Relaxed structures: Ir2P

In Ir2P, one Ir atom in 16 was replaced by Mn, Co or Au. All runs used one cell of 24 atoms, in which the atoms and the lattice relaxed.

Mn substituting for Ir in Ir2P (Fm-3m), 1 in 16, spin-polarized, relaxed in PBE (VASP):
{"group": "F-43m", "cell": {"a": 11.171}, "sites": [["Ir", "4b", 0, 0, 0.5], ["Ir", "4c", 0.25, 0.25, 0.25], ["Ir", "4d", 0.25, 0.25, 0.75], ["Ir", "24f", 0, 0, 0.2438], ["Ir", "24g", 0.0018, 0.25, 0.75], ["Mn", "4a", 0, 0, 0], ["P", "16e", 0.1249, 0.1249, 0.6249], ["P", "16e", 0.1275, 0.1275, 0.1275]]}

Co substituting for Ir in Ir2P (Fm-3m), 1 in 16, relaxed in PBE (VASP):
{"group": "F-43m", "cell": {"a": 11.139}, "sites": [["Co", "4a", 0, 0, 0], ["Ir", "4b", 0, 0, 0.5], ["Ir", "4c", 0.25, 0.25, 0.25], ["Ir", "4d", 0.25, 0.25, 0.75], ["Ir", "24f", 0, 0, 0.2461], ["Ir", "24g", 0.0007, 0.25, 0.75], ["P", "16e", 0.1232, 0.1232, 0.1232], ["P", "16e", 0.1251, 0.1251, 0.6251]]}

Au substituting for Ir in Ir2P (Fm-3m), 1 in 16, relaxed in PBE (VASP):
{"group": "F-43m", "cell": {"a": 11.218}, "sites": [["Au", "4a", 0, 0, 0], ["Ir", "4b", 0, 0, 0.5], ["Ir", "4c", 0.25, 0.25, 0.25], ["Ir", "4d", 0.25, 0.25, 0.75], ["Ir", "24f", 0, 0, 0.2485], ["Ir", "24g", 0.0008, 0.25, 0.75], ["P", "16e", 0.1253, 0.1253, 0.6253], ["P", "16e", 0.1303, 0.1303, 0.1303]]}
